Relaxed structures: CO2

The crystal structure of CO2 at 4 GPa was changed from P41212 to P3221, anatase, P3121 or rutile. The composition was held, and the atoms and the lattice relaxed at 4 GPa within each structure's symmetry.

CO2 (P3221), at 4 GPa, relaxed in PBEsol (VASP):
{"group": "P3_221", "cell": {"a": 3.996, "c": 4.573}, "sites": [["C", "3a", 0, 0.4614, "1/3"], ["O", "6c", 0.1016, 0.7106, 0.5723]]}

CO2 (P3121), at 4 GPa, relaxed in PBEsol (VASP):
{"group": "P3_121", "cell": {"a": 3.996, "c": 4.573}, "sites": [["C", "3a", 0, 0.4614, "2/3"], ["O", "6c", 0.1016, 0.7106, 0.4277]]}

CO2 (P42/mnm), at 4 GPa, relaxed in PBEsol (VASP):
{"group": "P4_2/mnm", "cell": {"a": 4.773, "c": 2.141}, "sites": [["C", "2a", 0, 0, 0], ["O", "4f", 0.147, 0.853, 0.5]]}
